Relaxed structures: Pb2FeNbO6

Biaxial strain was applied to Pb2FeNbO6 in the (001) plane. Positive strain is tensile. Indices refer to the conventional cell of the ordered crystal (P4/mmm). The atoms and the rest of the lattice relaxed, so that the only stress is the imposed one.

Pb2FeNbO6 (P4/mmm), -1.6% biaxial strain in the (001) plane, spin-polarized, relaxed in r2SCAN (VASP):
{"group": "P4/mmm", "cell": {"a": 3.923, "c": 8.208}, "sites": [["Fe", "1a", 0, 0, 0], ["Nb", "1b", 0, 0, 0.5], ["O", "2e", 0, 0.5, 0.5], ["O", "2f", 0, 0.5, 0], ["O", "2g", 0, 0, 0.2573], ["Pb", "2h", 0.5, 0.5, 0.2181]]}

Pb2FeNbO6 (P4/mmm), -1.6% biaxial strain in the (001) plane, spin-polarized, relaxed in PBEsol (VASP):
{"group": "P4/mmm", "cell": {"a": 3.888, "c": 8.129}, "sites": [["Fe", "1a", 0, 0, 0], ["Nb", "1b", 0, 0, 0.5], ["O", "2e", 0, 0.5, 0.5], ["O", "2f", 0, 0.5, 0], ["O", "2g", 0, 0, 0.255], ["Pb", "2h", 0.5, 0.5, 0.2188]]}

Pb2FeNbO6 (P4/mmm), -0.8% biaxial strain in the (001) plane, spin-polarized, relaxed in r2SCAN (VASP):
{"group": "P4/mmm", "cell": {"a": 3.954, "c": 8.142}, "sites": [["Fe", "1a", 0, 0, 0], ["Nb", "1b", 0, 0, 0.5], ["O", "2e", 0, 0.5, 0.5], ["O", "2f", 0, 0.5, 0], ["O", "2g", 0, 0, 0.2565], ["Pb", "2h", 0.5, 0.5, 0.218]]}

Pb2FeNbO6 (P4/mmm), -0.8% biaxial strain in the (001) plane, spin-polarized, relaxed in PBEsol (VASP) (doubtful):
{"group": "P4/mmm", "cell": {"a": 3.919, "c": 7.994}, "sites": [["Fe", "1a", 0, 0, 0], ["Nb", "1b", 0, 0, 0.5], ["O", "2e", 0, 0.5, 0.5], ["O", "2f", 0, 0.5, 0], ["O", "2g", 0, 0, 0.2519], ["Pb", "2h", 0.5, 0.5, 0.2187]]}

Pb2FeNbO6 (P4/mmm), +0.8% biaxial strain in the (001) plane, spin-polarized, relaxed in r2SCAN (VASP):
{"group": "P4/mmm", "cell": {"a": 4.018, "c": 8.025}, "sites": [["Fe", "1a", 0, 0, 0], ["Nb", "1b", 0, 0, 0.5], ["O", "2e", 0, 0.5, 0.5], ["O", "2f", 0, 0.5, 0], ["O", "2g", 0, 0, 0.2553], ["Pb", "2h", 0.5, 0.5, 0.218]]}

Pb2FeNbO6 (P4/mmm), +0.8% biaxial strain in the (001) plane, spin-polarized, relaxed in PBEsol (VASP) (doubtful):
{"group": "P4/mmm", "cell": {"a": 3.983, "c": 7.86}, "sites": [["Fe", "1a", 0, 0, 0], ["Nb", "1b", 0, 0, 0.5], ["O", "2e", 0, 0.5, 0.5], ["O", "2f", 0, 0.5, 0], ["O", "2g", 0, 0, 0.2499], ["Pb", "2h", 0.5, 0.5, 0.2185]]}

Pb2FeNbO6 (P4/mmm), +1.6% biaxial strain in the (001) plane, spin-polarized, relaxed in r2SCAN (VASP):
{"group": "P4/mmm", "cell": {"a": 4.05, "c": 7.973}, "sites": [["Fe", "1a", 0, 0, 0], ["Nb", "1b", 0, 0, 0.5], ["O", "2e", 0, 0.5, 0.5], ["O", "2f", 0, 0.5, 0], ["O", "2g", 0, 0, 0.2548], ["Pb", "2h", 0.5, 0.5, 0.2179]]}

Pb2FeNbO6 (P4/mmm), +1.6% biaxial strain in the (001) plane, spin-polarized, relaxed in PBEsol (VASP) (doubtful):
{"group": "P4/mmm", "cell": {"a": 4.014, "c": 7.802}, "sites": [["Fe", "1a", 0, 0, 0], ["Nb", "1b", 0, 0, 0.5], ["O", "2e", 0, 0.5, 0.5], ["O", "2f", 0, 0.5, 0], ["O", "2g", 0, 0, 0.2492], ["Pb", "2h", 0.5, 0.5, 0.2185]]}

Pb2FeNbO6 (P4/mmm), +1.6% biaxial strain in the (001) plane, other dimensions held, spin-polarized, relaxed in r2SCAN (VASP):
{"group": "P4/mmm", "cell": {"a": 4.05, "c": 8.082}, "sites": [["Fe", "1a", 0, 0, 0], ["Nb", "1b", 0, 0, 0.5], ["O", "2e", 0, 0.5, 0.5], ["O", "2f", 0, 0.5, 0], ["O", "2g", 0, 0, 0.2561], ["Pb", "2h", 0.5, 0.5, 0.2173]]}

Pb2FeNbO6 (P4/mmm), +1.6% biaxial strain in the (001) plane, other dimensions held, spin-polarized, relaxed in PBEsol (VASP) (doubtful):
{"group": "P4/mmm", "cell": {"a": 4.014, "c": 7.921}, "sites": [["Fe", "1a", 0, 0, 0], ["Nb", "1b", 0, 0, 0.5], ["O", "2e", 0, 0.5, 0.5], ["O", "2f", 0, 0.5, 0], ["O", "2g", 0, 0, 0.2517], ["Pb", "2h", 0.5, 0.5, 0.2181]]}
